Relaxed structures: CF4

Hydrostatic pressure was applied to CF4. The atoms and the lattice relaxed at each pressure.

CF4 (C2/c), at 6 GPa, relaxed in LDA (CP2K):
{"group": "C2/c", "cell": {"a": 7.675, "b": 3.704, "c": 7.228, "beta": 117.95}, "sites": [["C", "4e", 0, 0.2151, 0.25], ["F", "8f", 0.1119, 0.4208, 0.199], ["F", "8f", 0.1136, 0.0087, 0.4114]]}
